Computed properties of ZrCrTa2C4 (C2/m)

This crystal was modelled from TiCrTa2C4 (C2/m; itself made from TiTaC2 by substitution) by replacing Ti by Zr.

Method
The geometry is from r2SCAN (our DFT code, 500 eV cutoff) under symmetry constraints. Values from PBEsol (our DFT code) follow a separate relaxation.

Computing times, on virtual CPUs of a shared AMD EPYC server
Method | k-points | One run
r2SCAN (our DFT code) | 13×13×8 | 2.5 min on 2 CPUs
PBEsol (our DFT code) | 13×13×8 | 1.7 min on 2 CPUs
r2SCAN+rVV10 (our DFT code) | 13×13×8 | 99 s on 2 CPUs
HSE06 (our DFT code) | 11×11×7 | 79 s on 16 CPUs
HISS (our DFT code) | 11×11×7 | 71 s on 16 CPUs
PBEsol+DMFT (w2dynamics) | 12×6×12 | not given
One run is the wall time to compute the 8-atom cell from scratch, at fixed geometry with those k-points, plus any analysis of its bands, orbitals and charges, which differs between methods. DMFT's k-points and times are for primitive cells, which can have fewer atoms, and one run covers its bands and all the iterations of its loop.

r2SCAN tends to overstate a metal's moments. The formation energy's elemental references include diamond-cubic C. Bulk ZrCrTa2C4 was computed with parallel spins. At its relaxed geometry under PBEsol, the lower of two antiparallel starts ends about 15 meV per magnetic atom higher, and no other order was tried. That test may not hold for r2SCAN, which finds much larger moments.

Structure
The crystal is monoclinic (C2/m). Its primitive cell in fractional coordinates:
a, b, c = 5.488, 5.488, 5.476 Å; α, β, γ = 99.52°, 99.52°, 33.59°
C 0.6268 0.6268 0.3851
C 0.3732 0.3732 0.6149
C 0.13 0.13 0.8673
C 0.87 0.87 0.1327
Zr 0.5 0.5 0
Cr 0 0 0.5
Ta 0.7463 0.7463 0.7435
Ta 0.2537 0.2537 0.2565

Properties
Formation energy (eV/atom): r2SCAN gives −0.623, PBEsol gives −0.498
Spin moment per atom (μB): r2SCAN gives 0.30, PBEsol gives 0.24
Volume per atom (Å³): r2SCAN gives 11.23, PBEsol gives 10.87
Bulk modulus (GPa): r2SCAN gives 266, PBEsol gives 275

It has no band gap in r2SCAN. It has none in HSE06 or HISS either. Local-orbital PBEsol in the program CP2K disagrees on the spin moment per atom, giving 0.00 μB. Dynamical mean-field theory (PBEsol+DMFT in w2dynamics; U = 4.5 eV and J = 0.7 eV on Cr d) describes the paramagnet at 600 K. Such results depend on U and J. The paramagnet is a bad metal, in which d electrons of Cr scatter too strongly to form quasiparticles, so it has no mass enhancement. It has unscreened d moments of up to 2.0 μB.

Stability
At 0 K, PBEsol finds no imaginary vibration at the zone centre, though the machine-learned potential MACE-MPA-0 finds it unstable, with imaginary vibration in a supercell of 64 atoms (down to 82i cm⁻¹).